Orthorhombic Hf3ZrMn2GaSb2 from first principles

Hf3ZrMn2GaSb2 was built from Hf3Zr3GaSb2 (P-62m) by replacing 66.7% of the Zr by Mn in an ordered pattern.

How was it computed?
The geometry is from PBEsol (420 eV cutoff) under symmetry constraints. Values from the hybrid HSE06 follow a separate relaxation.

Computing times, on virtual CPUs of a shared AMD EPYC server
Method | k-points | One run
PBEsol | 5×5×8 | 2.4 min on 1 CPU
r2SCAN | 5×5×8 | 1.8 min on 2 CPUs
HSE06 | 5×5×8 | 1.8 min on 16 CPUs
HISS | 5×5×8 | 2.5 min on 16 CPUs
PBEsol+DMFT (w2dynamics) | 10×6×6 | not given
One run is the wall time to compute the 9-atom cell from scratch, at fixed geometry with those k-points, plus any analysis of its bands, orbitals and charges, which differs between methods. DMFT's k-points and times are for primitive cells, which can have fewer atoms, and one run covers its bands and all the iterations of its loop.

The formation energy's elemental references include antiferromagnetic fcc Mn. HSE06 tends to make a metal's bands too wide and its moments too large, so a GGA is often nearer to measurement. Bulk Hf3ZrMn2GaSb2 was computed with parallel spins. At its relaxed geometry under PBEsol, the lower of two antiparallel starts ends about 25 meV per magnetic atom lower, so the moment, gap and stability given are not the ground state's.

What does the calculation predict?
Property | Method and value
Formation energy (eV/atom) | PBEsol gives −0.170, HSE06 gives −0.365
Spin moment per atom (μB) | PBEsol gives 0.69, HSE06 gives 0.78
Volume per atom (Å³) | PBEsol gives 19.81, HSE06 gives 21.41
Bulk modulus (GPa) | PBEsol gives 100

It has no band gap in PBEsol, and the states at the Fermi level are mainly Hf d and Mn d. It has none in HSE06 or HISS either. Dynamical mean-field theory (PBEsol+DMFT in w2dynamics; U = 6 eV and J = 0.76 eV on Mn d; a static U of 2 eV on Sb p) describes the paramagnet at 600 K. Such results depend on U and J, and some true Mott insulators stay metals. The paramagnet is a bad metal, in which d electrons of Mn scatter too strongly to form quasiparticles, so it has no mass enhancement. It has unscreened d moments of up to 3.5 μB.

What is known of its stability?
At 0 K, PBEsol finds no imaginary vibration at the zone centre, though the machine-learned potential PET-OMat-S finds it unstable, with imaginary vibration in a supercell of 18 atoms (down to 43i cm⁻¹).

Where are the atoms?
{"space_group": "Amm2 (No. 38)", "abc_angstrom": [3.756, 12.727, 7.46], "angles": [90, 90, 90], "sites": [["Ga", "2b", 0.5, 0, 0.0008], ["Zr", "2b", 0.5, 0, 0.6049], ["Mn", "4e", 0.5, 0.1852, 0.1955], ["Sb", "4d", 0, 0.3295, 0.0007], ["Hf", "2a", 0, 0, 0.2465], ["Hf", "4d", 0, 0.3748, 0.3776]]}